Crystal record: W3MoC4 (Cm)

This crystal was derived from W3MoN4 (Cm; itself made from WN by substitution) by replacing N by C.

Method
PBE: plane-wave DFT (VASP), gave the structure
MACE-MPA-0: machine-learned potential, relaxed for itself

Computing times, on virtual CPUs of a shared server
Method | k-points | One run
PBE (VASP) | 14×14×5 | 2.3 min on 6 CPUs
MACE-MPA-0 | n/a | under 1 s on 1 CPU
One run is the wall time to compute the 8-atom cell from scratch, at fixed geometry with those k-points, plus any analysis of its bands, orbitals and charges, which differs between methods.

The density of states is a broadened average over interpolated bands, and can be 20% or more from the value at the Fermi level itself. The formation energy's elemental references include diamond-cubic C.

Structure
The crystal is monoclinic (Cm). Its primitive cell in JSON:
{"lattice_angstrom": [[3.8067, -1.4613, 0.0724], [3.8067, 1.4613, 0.0724], [-1.0263, 0.0, 7.5455]], "species": ["C", "C", "C", "C", "Mo", "W", "W", "W"], "fractional": [[0.1665, 0.1665, 0.1668], [0.9165, 0.9165, 0.4164], [0.6665, 0.6665, 0.6668], [0.4171, 0.4171, 0.9167], [0.3745, 0.3745, 0.6245], [0.8749, 0.8749, 0.1249], [0.6254, 0.6254, 0.376], [0.1251, 0.1251, 0.8745]]}

Properties
Property | PBE | MACE-MPA-0
Formation energy (eV/atom) | −0.198 | −0.112
Volume per atom (Å³) | 10.52 | 10.25
Bulk modulus (GPa) | n/a | 458
Density of states at E_F (states/eV per atom) | 0.17 | n/a

It has no band gap in PBE, and the states at the Fermi level are mainly W d and Mo d.

Stability
At 0 K, MACE-MPA-0 finds no imaginary vibration in a supercell of 32 atoms.